Relaxed structures: CoCu3Sn4

In CoCu3Sn4, every Cu atom was replaced by Pd, Ag or Au. Each began in the structure of CoCu3Sn4, and the atoms and the lattice relaxed within its symmetry.

CoCu3Sn4 (P-3m1), relaxed in r2SCAN:
{"group": "P-3m1", "cell": {"a": 4.033, "c": 10.247}, "sites": [["Co", "1b", 0, 0, 0.5], ["Cu", "1a", 0, 0, 0], ["Cu", "2c", 0, 0, 0.2535], ["Sn", "2d", "1/3", "2/3", 0.3883], ["Sn", "2d", "1/3", "2/3", 0.8752]]}

CoCu3Sn4 (P-3m1), relaxed in r2SCAN+rVV10:
{"group": "P-3m1", "cell": {"a": 4.016, "c": 10.194}, "sites": [["Co", "1b", 0, 0, 0.5], ["Cu", "1a", 0, 0, 0], ["Cu", "2c", 0, 0, 0.2533], ["Sn", "2d", "1/3", "2/3", 0.3877], ["Sn", "2d", "1/3", "2/3", 0.8751]]}

CoCu3Sn4 (P-3m1), relaxed in HSE06:
{"group": "P-3m1", "cell": {"a": 4.015, "c": 10.426}, "sites": [["Co", "1b", 0, 0, 0.5], ["Cu", "1a", 0, 0, 0], ["Cu", "2c", 0, 0, 0.2553], ["Sn", "2d", "1/3", "2/3", 0.3911], ["Sn", "2d", "1/3", "2/3", 0.8743]]}

CoPd3Sn4 (P-3m1), relaxed in PBEsol:
{"group": "P-3m1", "cell": {"a": 4.016, "c": 10.813}, "sites": [["Co", "1b", 0, 0, 0.5], ["Pd", "1a", 0, 0, 0], ["Pd", "2c", 0, 0, 0.2573], ["Sn", "2d", "1/3", "2/3", 0.3926], ["Sn", "2d", "1/3", "2/3", 0.8698]]}

CoPd3Sn4 (P-3m1), relaxed in r2SCAN+rVV10:
{"group": "P-3m1", "cell": {"a": 4.018, "c": 10.864}, "sites": [["Co", "1b", 0, 0, 0.5], ["Pd", "1a", 0, 0, 0], ["Pd", "2c", 0, 0, 0.2574], ["Sn", "2d", "1/3", "2/3", 0.3934], ["Sn", "2d", "1/3", "2/3", 0.8695]]}

CoAg3Sn4 (P-3m1), relaxed in PBEsol:
{"group": "P-3m1", "cell": {"a": 4.148, "c": 11.093}, "sites": [["Ag", "1a", 0, 0, 0], ["Ag", "2c", 0, 0, 0.2621], ["Co", "1b", 0, 0, 0.5], ["Sn", "2d", "1/3", "2/3", 0.4056], ["Sn", "2d", "1/3", "2/3", 0.8705]]}

CoAg3Sn4 (P-3m1), relaxed in r2SCAN+rVV10:
{"group": "P-3m1", "cell": {"a": 4.157, "c": 11.157}, "sites": [["Ag", "1a", 0, 0, 0], ["Ag", "2c", 0, 0, 0.2622], ["Co", "1b", 0, 0, 0.5], ["Sn", "2d", "1/3", "2/3", 0.4072], ["Sn", "2d", "1/3", "2/3", 0.8715]]}

CoAu3Sn4 (P-3m1), relaxed in PBEsol:
{"group": "P-3m1", "cell": {"a": 4.163, "c": 11.001}, "sites": [["Au", "1a", 0, 0, 0], ["Au", "2c", 0, 0, 0.2646], ["Co", "1b", 0, 0, 0.5], ["Sn", "2d", "1/3", "2/3", 0.4038], ["Sn", "2d", "1/3", "2/3", 0.8682]]}

CoAu3Sn4 (P-3m1), relaxed in r2SCAN+rVV10:
{"group": "P-3m1", "cell": {"a": 4.16, "c": 11.048}, "sites": [["Au", "1a", 0, 0, 0], ["Au", "2c", 0, 0, 0.2649], ["Co", "1b", 0, 0, 0.5], ["Sn", "2d", "1/3", "2/3", 0.4044], ["Sn", "2d", "1/3", "2/3", 0.8687]]}

CoAu3Sn4 (P-3m1), relaxed in HSE06:
{"group": "P-3m1", "cell": {"a": 4.154, "c": 11.175}, "sites": [["Au", "1a", 0, 0, 0], ["Au", "2c", 0, 0, 0.2653], ["Co", "1b", 0, 0, 0.5], ["Sn", "2d", "1/3", "2/3", 0.4061], ["Sn", "2d", "1/3", "2/3", 0.868]]}

CoPd3Sn4 (P-3m1), held on the lattice of CoCu3Sn4, relaxed in r2SCAN:
{"group": "P-3m1", "cell": {"a": 4.033, "c": 10.248}, "sites": [["Co", "1b", 0, 0, 0.5], ["Pd", "1a", 0, 0, 0], ["Pd", "2c", 0, 0, 0.258], ["Sn", "2d", "1/3", "2/3", 0.3934], ["Sn", "2d", "1/3", "2/3", 0.8695]]}

CoPd3Sn4 (P-3m1), held on the lattice of CoCu3Sn4, relaxed in PBEsol:
{"group": "P-3m1", "cell": {"a": 4.013, "c": 10.174}, "sites": [["Co", "1b", 0, 0, 0.5], ["Pd", "1a", 0, 0, 0], ["Pd", "2c", 0, 0, 0.2579], ["Sn", "2d", "1/3", "2/3", 0.3926], ["Sn", "2d", "1/3", "2/3", 0.8698]]}

CoPd3Sn4 (P-3m1), held on the lattice of CoCu3Sn4, relaxed in r2SCAN+rVV10:
{"group": "P-3m1", "cell": {"a": 4.016, "c": 10.192}, "sites": [["Co", "1b", 0, 0, 0.5], ["Pd", "1a", 0, 0, 0], ["Pd", "2c", 0, 0, 0.258], ["Sn", "2d", "1/3", "2/3", 0.3932], ["Sn", "2d", "1/3", "2/3", 0.8696]]}
